Relaxed structures: Ti2N

Biaxial strain was applied to Ti2N in the (001) plane. Positive strain is tensile. The atoms and the rest of the lattice relaxed, so that the only stress is the imposed one.

Ti2N (I41/amd), -0.75% biaxial strain in the (001) plane, relaxed in PBE (VASP):
{"group": "I4_1/amd", "origin": 2, "cell": {"a": 4.117, "c": 8.914}, "sites": [["N", "4a", 0, 0.25, 0.875], ["Ti", "8e", 0, 0.25, 0.1058]]}

Ti2N (I41/amd), +0.75% biaxial strain in the (001) plane, relaxed in PBE (VASP):
{"group": "I4_1/amd", "origin": 2, "cell": {"a": 4.18, "c": 8.834}, "sites": [["N", "4a", 0, 0.25, 0.875], ["Ti", "8e", 0, 0.25, 0.1066]]}

Ti2N (I41/amd), +1.5% biaxial strain in the (001) plane, relaxed in PBE (VASP):
{"group": "I4_1/amd", "origin": 2, "cell": {"a": 4.211, "c": 8.792}, "sites": [["N", "4a", 0, 0.25, 0.875], ["Ti", "8e", 0, 0.25, 0.107]]}

Ti2N (I41/amd), +1.5% biaxial strain in the (001) plane, other dimensions held, relaxed in PBE (VASP):
{"group": "I4_1/amd", "origin": 2, "cell": {"a": 4.211, "c": 8.874}, "sites": [["N", "4a", 0, 0.25, 0.875], ["Ti", "8e", 0, 0.25, 0.1059]]}
